Tetragonal ScAlO3 from first principles

This crystal was modelled from LaMnO3 (R-3c) by replacing La by Sc, then replacing Mn by Al, then relaxing it anew from a structure of space group P4/mbm.

Method
We optimised the atoms and lattice with plane-wave r2SCAN in our DFT code, keeping the symmetry. We then ran G0W0@PBEsol (VASP) on the result. For comparison we relaxed it with PBE (our DFT code).

Computing times, on virtual CPUs of a shared Intel Xeon (Granite Rapids) server
Method | k-points | One run
r2SCAN (our DFT code) | 5×5×7 | 47 s on 1 CPU
r2SCAN (GPAW) | 5×5×7 | not given
PBE (our DFT code) | 5×5×7 | 25 s on 1 CPU
MS2 (GPAW) | 5×5×7 | not given
HSE06 (our DFT code) | 3×3×4 | 64 s on 1 CPU
G0W0@PBEsol (VASP) | 2×2×3 | not given
One run is the wall time to compute the 10-atom cell from scratch, at fixed geometry with those k-points, plus any analysis of its bands, orbitals and charges, which differs between methods.

A machine-learned potential finds that this structure, once disturbed, distorts and gains at least 222 meV per atom. The G0W0@PBEsol k-mesh misses a band edge, which was reached by a step of 0.42 eV along the r2SCAN bands.

Properties
Property | r2SCAN | G0W0@PBEsol | PBE
Band gap (eV) | 2.62 | 4.22 | 2.22
Formation energy (eV/atom) | −3.346 | n/a | −3.009
Volume per atom (Å³) | 9.36 | n/a | 9.63
Bulk modulus (GPa) | n/a | n/a | 198

In r2SCAN the valence edge is mainly O p; the conduction edge is mainly Sc d.

Stability
At 0 K, PBE finds it unstable, with imaginary vibration at the zone centre (down to 204i cm⁻¹). In r2SCAN another structure, of space group R-3c, lies 137 meV/atom lower.

Structure
The crystal is tetragonal (P4/mbm). Its primitive cell in JSON:
{"lattice_angstrom": [[5.096, 0.0, 0.0], [0.0, 5.096, 0.0], [0.0, 0.0, 3.6031]], "species": ["O", "O", "O", "O", "O", "O", "Al", "Al", "Sc", "Sc"], "fractional": [[0.0, 0.0, 0.0], [0.5, 0.5, 0.0], [0.1755, 0.3245, 0.5], [0.3245, 0.8245, 0.5], [0.8245, 0.6755, 0.5], [0.6755, 0.1755, 0.5], [0.0, 0.0, 0.5], [0.5, 0.5, 0.5], [0.0, 0.5, 0.0], [0.5, 0.0, 0.0]]}